Relaxed structures: Zn3S2Se

One point defect at a time was put into Zn3S2Se: S vacancy (site 4 of 4); Zn vacancy (site 1 of 6); Zn vacancy (site 5 of 6). The perfect cell has 36 atoms. Its lattice was held, and the atoms relaxed.

Zn3S2Se (Cm), relaxed in PBEsol (VASP):
{"group": "Cm", "cell": {"a": 6.671, "b": 3.852, "c": 19.055, "beta": 96.7}, "sites": [["S", "2a", 0.2064, 0, 0.6204], ["S", "2a", 0.3193, 0.5, 0.4585], ["S", "2a", 0.3195, 0, 0.9586], ["S", "2a", 0.4323, 0, 0.2967], ["Se", "2a", 0.043, 0, 0.1266], ["Se", "2a", 0.0959, 0.5, 0.7884], ["Zn", "2a", 0.0526, 0.5, 0.6593], ["Zn", "2a", 0.1656, 0, 0.4975], ["Zn", "2a", 0.2785, 0, 0.8364], ["Zn", "2a", 0.2786, 0.5, 0.3357], ["Zn", "2a", 0.3924, 0, 0.1746], ["Zn", "2a", 0.4991, 0.5, 0.9974]]}

A neutral S vacancy (site 4 of 4) in Zn3S2Se (Cm), 36-atom cell, relaxed in PBEsol (VASP):
35
Lattice="-5.7773 3.3355 0 5.7773 3.3355 0 -1.9258 -1.1118 -18.9245" pbc="T T T"
Zn -3.879 2.206 -18.912
Zn -0.029 2.209 -18.912
Zn 3.826 2.209 -18.903
S -0.023 -0.013 -18.125
S -1.947 3.321 -18.135
S 1.903 3.324 -18.135
Zn 0.011 0.007 -15.787
Zn -1.884 3.343 -15.811
Zn 1.953 3.368 -15.811
Se 1.961 1.132 -14.905
Se -1.904 1.138 -14.836
Se 0.034 4.453 -14.836
Zn 2.048 1.183 -12.47
Zn -1.883 1.204 -12.357
Zn 0.101 4.438 -12.357
S 0.082 0.047 -11.737
S 2.047 3.342 -11.562
S -1.86 3.437 -11.562
Zn 0.432 0.25 -9.507
Zn 2.241 3.069 -9.17
Zn -1.999 3.742 -9.17
S -3.753 2.18 -8.662
S 0.012 2.331 -8.662
Zn 3.648 2.106 -6.863
Zn -0.114 2.148 -6.343
Zn -3.974 2.163 -6.343
S -2.045 0.954 -5.748
S 1.838 1.061 -5.668
S -0.196 4.423 -5.748
Zn -2.007 1.014 -3.413
Zn -0.125 4.426 -3.413
Zn 1.874 1.082 -3.35
Se -1.997 3.256 -2.452
Se 1.821 3.314 -2.452
Se -0.067 -0.039 -2.439

A neutral Zn vacancy (site 1 of 6) in Zn3S2Se (Cm), 36-atom cell, spin-polarized, relaxed in PBEsol (VASP):
35
Lattice="-5.7773 3.3355 0 5.7773 3.3355 0 -1.9258 -1.1118 -18.9245" pbc="T T T"
Zn -3.859 2.221 -18.848
Zn -0.004 2.221 -18.849
Zn -1.931 5.554 -18.848
S -0.009 0 -18.115
S -1.931 3.328 -18.115
S 1.925 3.335 -18.115
Zn -0.074 0.039 -15.778
Zn -1.929 3.252 -15.778
Zn 1.99 3.373 -15.778
Se 1.922 1.109 -14.902
Se -0.004 4.445 -14.902
Se -1.931 1.109 -14.709
Zn 1.923 1.111 -12.365
Zn -0.002 4.445 -12.365
S -0.022 0.01 -11.797
S -1.928 3.312 -11.797
S 1.945 3.346 -11.798
Zn 0 0.002 -9.514
Zn -1.924 3.335 -9.514
Zn 1.93 3.338 -9.515
S -3.848 2.224 -8.71
S 0.001 2.224 -8.711
S 3.854 2.227 -8.71
Zn -3.846 2.227 -6.404
Zn 0.005 2.227 -6.405
Zn 3.857 2.227 -6.404
S -1.921 1.115 -5.627
S 1.93 1.115 -5.627
S 0.004 4.45 -5.627
Zn -1.92 1.115 -3.323
Zn 1.93 1.115 -3.323
Zn 0.005 4.449 -3.323
Se -5.773 3.336 -2.386
Se -1.923 3.339 -2.386
Se 1.931 3.338 -2.386

A neutral Zn vacancy (site 5 of 6) in Zn3S2Se (Cm), 36-atom cell, spin-polarized, relaxed in PBEsol (VASP):
35
Lattice="-5.7773 3.3355 0 5.7773 3.3355 0 -1.9258 -1.1118 -18.9245" pbc="T T T"
Zn 0.001 2.224 -18.793
Zn 3.852 2.224 -18.793
S -5.76 3.326 -18.193
S -1.941 3.327 -18.194
S 1.926 3.355 -18.193
Zn -0.008 0.003 -15.948
Zn -1.922 3.338 -15.948
Zn 1.924 3.327 -15.948
Se -1.936 1.115 -14.944
Se -3.854 4.437 -14.944
Se 0.005 4.451 -14.945
Zn -1.931 1.109 -12.496
Zn -3.856 4.444 -12.496
Zn -0.006 4.444 -12.497
S -0.005 -0.003 -11.747
S -1.93 3.333 -11.745
S 1.921 3.332 -11.747
Zn -0.002 -0.001 -9.416
Zn -1.927 3.335 -9.412
Zn 1.924 3.334 -9.416
S -3.854 2.222 -8.67
S 0 2.222 -8.67
S 3.85 2.224 -8.67
Zn -3.85 2.225 -6.335
Zn 0.004 2.224 -6.334
Zn 3.854 2.227 -6.334
S -1.923 1.118 -5.595
S -3.845 4.447 -5.595
S -0.001 4.447 -5.596
Zn -1.92 1.207 -3.269
Zn -3.766 4.405 -3.269
Zn -0.074 4.404 -3.27
Se 0.006 0.003 -2.382
Se 1.931 3.339 -2.382
Se -1.92 3.339 -2.169
